Relaxed structures: SnSi2CGe2

A uniaxial stress strained SnSi2CGe2 along [0001]. Positive strain is tensile. Indices refer to the conventional cell of the ordered crystal (P3m1). The atoms and the rest of the lattice relaxed, so that the only stress is the imposed one.

SnSi2CGe2 (P3m1), unstable to distortion according to a learned potential, relaxed in r2SCAN (VASP):
{"group": "P3m1", "cell": {"a": 3.792, "c": 18.858}, "sites": [["C", "1a", 0, 0, 0.403], ["C", "1c", "2/3", "1/3", 0.7046], ["Ge", "1a", 0, 0, 0.8512], ["Ge", "1b", "1/3", "2/3", 0.0224], ["Ge", "1b", "1/3", "2/3", 0.5499], ["Ge", "1c", "2/3", "1/3", 0.2274], ["Si", "1a", 0, 0, 0.5038], ["Si", "1a", 0, 0, 0.9776], ["Si", "1b", "1/3", "2/3", 0.6762], ["Si", "1c", "2/3", "1/3", 0.8051], ["Sn", "1b", "1/3", "2/3", 0.1616], ["Sn", "1c", "2/3", "1/3", 0.367]]}

SnSi2CGe2 (P3m1), unstable to distortion according to a learned potential, relaxed in PBEsol (GPAW):
{"group": "P3m1", "cell": {"a": 3.78, "c": 18.899}, "sites": [["C", "1a", 0, 0, 0.4025], ["C", "1c", "2/3", "1/3", 0.7035], ["Ge", "1a", 0, 0, 0.851], ["Ge", "1b", "1/3", "2/3", 0.0231], ["Ge", "1b", "1/3", "2/3", 0.5504], ["Ge", "1c", "2/3", "1/3", 0.2286], ["Si", "1a", 0, 0, 0.5034], ["Si", "1a", 0, 0, 0.9773], ["Si", "1b", "1/3", "2/3", 0.6768], ["Si", "1c", "2/3", "1/3", 0.804], ["Sn", "1b", "1/3", "2/3", 0.1616], ["Sn", "1c", "2/3", "1/3", 0.3678]]}

SnSi2CGe2 (P3m1), unstable to distortion according to a learned potential, relaxed in WC (SIESTA):
{"group": "P3m1", "cell": {"a": 3.801, "c": 18.98}, "sites": [["C", "1a", 0, 0, 0.4032], ["C", "1c", "2/3", "1/3", 0.7036], ["Ge", "1a", 0, 0, 0.8506], ["Ge", "1b", "1/3", "2/3", 0.0224], ["Ge", "1b", "1/3", "2/3", 0.5505], ["Ge", "1c", "2/3", "1/3", 0.2284], ["Si", "1a", 0, 0, 0.5041], ["Si", "1a", 0, 0, 0.977], ["Si", "1b", "1/3", "2/3", 0.6769], ["Si", "1c", "2/3", "1/3", 0.8042], ["Sn", "1b", "1/3", "2/3", 0.1613], ["Sn", "1c", "2/3", "1/3", 0.3678]]}

SnSi2CGe2 (P3m1), -1% uniaxial strain along [0001], relaxed in r2SCAN (VASP):
{"group": "P3m1", "cell": {"a": 3.799, "c": 18.669}, "sites": [["C", "1a", 0, 0, 0.4024], ["C", "1c", "2/3", "1/3", 0.7043], ["Ge", "1a", 0, 0, 0.8511], ["Ge", "1b", "1/3", "2/3", 0.0225], ["Ge", "1b", "1/3", "2/3", 0.5497], ["Ge", "1c", "2/3", "1/3", 0.2273], ["Si", "1a", 0, 0, 0.504], ["Si", "1a", 0, 0, 0.9781], ["Si", "1b", "1/3", "2/3", 0.6763], ["Si", "1c", "2/3", "1/3", 0.8054], ["Sn", "1b", "1/3", "2/3", 0.1619], ["Sn", "1c", "2/3", "1/3", 0.367]]}

SnSi2CGe2 (P3m1), -1% uniaxial strain along [0001], relaxed in PBEsol (GPAW):
{"group": "P3m1", "cell": {"a": 3.788, "c": 18.71}, "sites": [["C", "1a", 0, 0, 0.402], ["C", "1c", "2/3", "1/3", 0.7032], ["Ge", "1a", 0, 0, 0.8509], ["Ge", "1b", "1/3", "2/3", 0.0231], ["Ge", "1b", "1/3", "2/3", 0.5501], ["Ge", "1c", "2/3", "1/3", 0.2282], ["Si", "1a", 0, 0, 0.5036], ["Si", "1a", 0, 0, 0.9778], ["Si", "1b", "1/3", "2/3", 0.677], ["Si", "1c", "2/3", "1/3", 0.8044], ["Sn", "1b", "1/3", "2/3", 0.1619], ["Sn", "1c", "2/3", "1/3", 0.3677]]}

SnSi2CGe2 (P3m1), -2% uniaxial strain along [0001], relaxed in r2SCAN (VASP):
{"group": "P3m1", "cell": {"a": 3.806, "c": 18.481}, "sites": [["C", "1a", 0, 0, 0.402], ["C", "1c", "2/3", "1/3", 0.704], ["Ge", "1a", 0, 0, 0.8511], ["Ge", "1b", "1/3", "2/3", 0.0224], ["Ge", "1b", "1/3", "2/3", 0.5494], ["Ge", "1c", "2/3", "1/3", 0.227], ["Si", "1a", 0, 0, 0.5042], ["Si", "1a", 0, 0, 0.9785], ["Si", "1b", "1/3", "2/3", 0.6765], ["Si", "1c", "2/3", "1/3", 0.8058], ["Sn", "1b", "1/3", "2/3", 0.1622], ["Sn", "1c", "2/3", "1/3", 0.3671]]}

SnSi2CGe2 (P3m1), -2% uniaxial strain along [0001], relaxed in PBEsol (GPAW):
{"group": "P3m1", "cell": {"a": 3.797, "c": 18.521}, "sites": [["C", "1a", 0, 0, 0.4015], ["C", "1c", "2/3", "1/3", 0.703], ["Ge", "1a", 0, 0, 0.8509], ["Ge", "1b", "1/3", "2/3", 0.023], ["Ge", "1b", "1/3", "2/3", 0.5497], ["Ge", "1c", "2/3", "1/3", 0.2279], ["Si", "1a", 0, 0, 0.5038], ["Si", "1a", 0, 0, 0.9784], ["Si", "1b", "1/3", "2/3", 0.6771], ["Si", "1c", "2/3", "1/3", 0.8048], ["Sn", "1b", "1/3", "2/3", 0.1623], ["Sn", "1c", "2/3", "1/3", 0.3677]]}

SnSi2CGe2 (P3m1), -3% uniaxial strain along [0001], relaxed in r2SCAN (VASP):
{"group": "P3m1", "cell": {"a": 3.814, "c": 18.292}, "sites": [["C", "1a", 0, 0, 0.4015], ["C", "1c", "2/3", "1/3", 0.7038], ["Ge", "1a", 0, 0, 0.851], ["Ge", "1b", "1/3", "2/3", 0.0221], ["Ge", "1b", "1/3", "2/3", 0.5491], ["Ge", "1c", "2/3", "1/3", 0.2267], ["Si", "1a", 0, 0, 0.5044], ["Si", "1a", 0, 0, 0.979], ["Si", "1b", "1/3", "2/3", 0.6767], ["Si", "1c", "2/3", "1/3", 0.8062], ["Sn", "1b", "1/3", "2/3", 0.1624], ["Sn", "1c", "2/3", "1/3", 0.3671]]}

SnSi2CGe2 (P3m1), -3% uniaxial strain along [0001], relaxed in PBEsol (GPAW):
{"group": "P3m1", "cell": {"a": 3.806, "c": 18.332}, "sites": [["C", "1a", 0, 0, 0.401], ["C", "1c", "2/3", "1/3", 0.7027], ["Ge", "1a", 0, 0, 0.8507], ["Ge", "1b", "1/3", "2/3", 0.0228], ["Ge", "1b", "1/3", "2/3", 0.5494], ["Ge", "1c", "2/3", "1/3", 0.2275], ["Si", "1a", 0, 0, 0.504], ["Si", "1a", 0, 0, 0.9789], ["Si", "1b", "1/3", "2/3", 0.6773], ["Si", "1c", "2/3", "1/3", 0.8052], ["Sn", "1b", "1/3", "2/3", 0.1626], ["Sn", "1c", "2/3", "1/3", 0.3678]]}

SnSi2CGe2 (P3m1), -3% uniaxial strain along [0001], relaxed in WC (SIESTA):
{"group": "P3m1", "cell": {"a": 3.826, "c": 18.411}, "sites": [["C", "1a", 0, 0, 0.4018], ["C", "1c", "2/3", "1/3", 0.7029], ["Ge", "1a", 0, 0, 0.8503], ["Ge", "1b", "1/3", "2/3", 0.022], ["Ge", "1b", "1/3", "2/3", 0.5495], ["Ge", "1c", "2/3", "1/3", 0.2275], ["Si", "1a", 0, 0, 0.5048], ["Si", "1a", 0, 0, 0.9784], ["Si", "1b", "1/3", "2/3", 0.6774], ["Si", "1c", "2/3", "1/3", 0.8054], ["Sn", "1b", "1/3", "2/3", 0.1622], ["Sn", "1c", "2/3", "1/3", 0.3679]]}

SnSi2CGe2 (P3m1), -3% uniaxial strain along [0001], other dimensions held, relaxed in r2SCAN (VASP):
{"group": "P3m1", "cell": {"a": 3.792, "c": 18.292}, "sites": [["C", "1a", 0, 0, 0.4016], ["C", "1c", "2/3", "1/3", 0.7036], ["Ge", "1a", 0, 0, 0.851], ["Ge", "1b", "1/3", "2/3", 0.0222], ["Ge", "1b", "1/3", "2/3", 0.5493], ["Ge", "1c", "2/3", "1/3", 0.227], ["Si", "1a", 0, 0, 0.5044], ["Si", "1a", 0, 0, 0.9788], ["Si", "1b", "1/3", "2/3", 0.6767], ["Si", "1c", "2/3", "1/3", 0.806], ["Sn", "1b", "1/3", "2/3", 0.1622], ["Sn", "1c", "2/3", "1/3", 0.3671]]}

SnSi2CGe2 (P3m1), -3% uniaxial strain along [0001], other dimensions held, relaxed in PBEsol (GPAW):
{"group": "P3m1", "cell": {"a": 3.78, "c": 18.332}, "sites": [["C", "1a", 0, 0, 0.4011], ["C", "1c", "2/3", "1/3", 0.7025], ["Ge", "1a", 0, 0, 0.8508], ["Ge", "1b", "1/3", "2/3", 0.0229], ["Ge", "1b", "1/3", "2/3", 0.5498], ["Ge", "1c", "2/3", "1/3", 0.228], ["Si", "1a", 0, 0, 0.504], ["Si", "1a", 0, 0, 0.9785], ["Si", "1b", "1/3", "2/3", 0.6774], ["Si", "1c", "2/3", "1/3", 0.8049], ["Sn", "1b", "1/3", "2/3", 0.1622], ["Sn", "1c", "2/3", "1/3", 0.3679]]}
